Tetragonal Ti2SnSiO8 from first principles

This crystal was derived from Hf2SnSiO8 (I-4m2; itself made from HfSiO4 by substitution) by replacing Hf by Ti.

How was it computed?
Structure relaxed by PBEsol in the program VASP. Relaxed separately: PBE+U+D3(BJ)-ATM (our DFT code; an effective U of 3 eV on Ti d (orthogonalised atomic orbitals)) and local-orbital PBE+U (SIESTA; U = 3.5 eV on Ti 3d).

Computing times, on virtual CPUs of a shared Intel Xeon (Granite Rapids) server
Method | k-points | One run
PBEsol (VASP) | 6×6×6 | not given
PBE+U+D3(BJ)-ATM (our DFT code) | 6×6×6 | 1.8 min on 1 CPU
PBE+U (SIESTA) | 6×6×6 | not given
r2SCAN (our DFT code) | 6×6×6 | 44 s on 1 CPU
One run is the wall time to compute the 12-atom cell from scratch, at fixed geometry with those k-points, plus any analysis of its bands, orbitals and charges, which differs between methods.

A machine-learned potential finds that this structure, once disturbed, distorts and gains at least 26 meV per atom.

Where are the atoms?
The crystal is tetragonal, I-4m2 (No. 119), with a = 6.372 Å, c = 6.368 Å. Its sites are O 8i (0.190, 0, 0.324), 8i (0, 0.299, 0.027); Si 2b (0, 0, 1/2); Sn 2c (0, 1/2, 1/4); Ti 2a (0, 0, 0), 2d (1/2, 0, 1/4). Ti has 8 O at 1.91 to 2.39 Å; Si has 4 O at 1.65 Å; Sn has 4 O at 1.91 Å.

What does the calculation predict?
Band gap (eV): PBEsol gives 2.34, PBE+U+D3(BJ)-ATM gives 2.48
Formation energy (eV/atom): PBEsol gives −2.454
Volume per atom (Å³): PBEsol gives 10.77, PBE+U+D3(BJ)-ATM gives 10.98, PBE+U gives 11.38
Harmonic-mean electron mass (m_e): PBE+U+D3(BJ)-ATM gives 1.257
Harmonic-mean hole mass (m_e): PBEsol gives 1.39, PBE+U+D3(BJ)-ATM gives 1.43
Mean electronic permittivity: PBEsol gives 6.32

In PBEsol the gap is indirect; the valence edge is mainly O p; the conduction edge is mainly Ti d.

What is known of its stability?
At 0 K, PBEsol finds it unstable, with imaginary vibration at the zone centre (down to 196i cm⁻¹).